Relaxed structures: Ba2ZrSnO6

In Ba2ZrSnO6, every Zr atom was replaced by Nb or Ta. Each began in the structure of Ba2ZrSnO6, and the atoms and the lattice relaxed within its symmetry.

Ba2ZrSnO6 (Fm-3m), relaxed in SCAN+rVV10 (VASP):
{"group": "Fm-3m", "cell": {"a": 8.31}, "sites": [["Ba", "8c", 0.25, 0.25, 0.25], ["O", "24e", 0, 0, 0.2487], ["Sn", "4a", 0, 0, 0], ["Zr", "4b", 0, 0, 0.5]]}

Ba2NbSnO6 (Fm-3m), unstable to distortion according to a learned potential, relaxed in r2SCAN+D3(BJ)-ATM (our DFT code):
{"group": "Fm-3m", "cell": {"a": 8.401}, "sites": [["Ba", "8c", 0.25, 0.25, 0.25], ["Nb", "4b", 0, 0, 0.5], ["O", "24e", 0, 0, 0.2628], ["Sn", "4a", 0, 0, 0]]}

Ba2NbSnO6 (Fm-3m), unstable to distortion according to a learned potential, relaxed in SCAN+rVV10 (VASP):
{"group": "Fm-3m", "cell": {"a": 8.395}, "sites": [["Ba", "8c", 0.25, 0.25, 0.25], ["Nb", "4b", 0, 0, 0.5], ["O", "24e", 0, 0, 0.263], ["Sn", "4a", 0, 0, 0]]}

Ba2NbSnO6 (Fm-3m), unstable to distortion according to a learned potential, relaxed in HSE06 (our DFT code):
{"group": "Fm-3m", "cell": {"a": 8.402}, "sites": [["Ba", "8c", 0.25, 0.25, 0.25], ["Nb", "4b", 0, 0, 0.5], ["O", "24e", 0, 0, 0.2637], ["Sn", "4a", 0, 0, 0]]}

Ba2TaSnO6 (Fm-3m), unstable to distortion according to a learned potential, relaxed in r2SCAN (our DFT code):
{"group": "Fm-3m", "cell": {"a": 8.428}, "sites": [["Ba", "8c", 0.25, 0.25, 0.25], ["O", "24e", 0, 0, 0.2638], ["Sn", "4a", 0, 0, 0], ["Ta", "4b", 0, 0, 0.5]]}

Ba2TaSnO6 (Fm-3m), unstable to distortion according to a learned potential, relaxed in PBEsol (our DFT code):
{"group": "Fm-3m", "cell": {"a": 8.397}, "sites": [["Ba", "8c", 0.25, 0.25, 0.25], ["O", "24e", 0, 0, 0.2637], ["Sn", "4a", 0, 0, 0], ["Ta", "4b", 0, 0, 0.5]]}

Ba2TaSnO6 (Fm-3m), unstable to distortion according to a learned potential, relaxed in LDA (VASP):
{"group": "Fm-3m", "cell": {"a": 8.335}, "sites": [["Ba", "8c", 0.25, 0.25, 0.25], ["O", "24e", 0, 0, 0.2631], ["Sn", "4a", 0, 0, 0], ["Ta", "4b", 0, 0, 0.5]]}

Ba2TaSnO6 (Fm-3m), unstable to distortion according to a learned potential, relaxed in r2SCAN+D3(BJ)-ATM (our DFT code):
{"group": "Fm-3m", "cell": {"a": 8.41}, "sites": [["Ba", "8c", 0.25, 0.25, 0.25], ["O", "24e", 0, 0, 0.2636], ["Sn", "4a", 0, 0, 0], ["Ta", "4b", 0, 0, 0.5]]}

Ba2TaSnO6 (Fm-3m), unstable to distortion according to a learned potential, relaxed in SCAN+rVV10 (VASP):
{"group": "Fm-3m", "cell": {"a": 8.403}, "sites": [["Ba", "8c", 0.25, 0.25, 0.25], ["O", "24e", 0, 0, 0.2637], ["Sn", "4a", 0, 0, 0], ["Ta", "4b", 0, 0, 0.5]]}

Ba2TaSnO6 (Fm-3m), unstable to distortion according to a learned potential, relaxed in HSE06 (our DFT code):
{"group": "Fm-3m", "cell": {"a": 8.418}, "sites": [["Ba", "8c", 0.25, 0.25, 0.25], ["O", "24e", 0, 0, 0.264], ["Sn", "4a", 0, 0, 0], ["Ta", "4b", 0, 0, 0.5]]}
